Ti2Mo2S5Se3 (Cm)

The starting structure is that of MoS2 (R3m), with 3/8 of the S replaced by Se and 1/2 of the Mo replaced by Ti in one ordered arrangement.

Method
The geometry is from r2SCAN+D3(BJ) (VASP, 450 eV cutoff) under symmetry constraints. Single-point runs followed with GAM (VASP). Values from rev-vdW-DF2 (Quantum ESPRESSO) follow a separate relaxation.

Computing times, on virtual CPUs of a shared Intel Xeon server
Method | k-points | One run
r2SCAN+D3(BJ) (VASP) | 9×5×9 | not given
r2SCAN+D3(BJ) (GPAW) | 9×5×9 | 42 min on 8 CPUs
rev-vdW-DF2 (Quantum ESPRESSO) | 9×5×9 | not given
GAM (VASP) | 9×5×9 | not given
One run is the wall time to compute the 12-atom cell from scratch, at fixed geometry with those k-points, plus any analysis of its bands, orbitals and charges, which differs between methods.

The formation energy's elemental references include the S8 molecule. GAM is a nonseparable gradient functional of the Minnesota family, made for molecules, including those with transition metals. The density of states is a broadened average over interpolated bands, and can be 20% or more from the value at the Fermi level itself.

Structure
The crystal is monoclinic (Cm). Its primitive cell in extended XYZ format, in Å:
12
Lattice="0 3.2761 0 -0.3722 0 5.748 12.2101 -1.638 -0.0168" pbc="T T T"
S 10.355 0 4.681
S 7.408 1.638 3.451
S 4.339 1.638 3.24
S 10.501 1.638 1.796
S 4.612 0 0.38
Ti 5.811 0 4.2
Ti 11.92 0 2.781
Se 1.256 1.638 4.914
Se 1.49 0 2.026
Se 7.703 0 0.603
Mo 12.116 1.638 0.013
Mo 5.988 1.638 1.492

Properties
Property | r2SCAN+D3(BJ) | rev-vdW-DF2 | GAM
Formation energy (eV/atom) | −1.058 | −1.003 | n/a
Volume per atom (Å³) | 19.16 | 19.09 | n/a
Density of states within 0.4 eV of E_F (states/eV per atom) | 0.52 | 0.61 | 0.60

It has no band gap in r2SCAN+D3(BJ), and the states at the Fermi level are mainly Mo d and Ti d.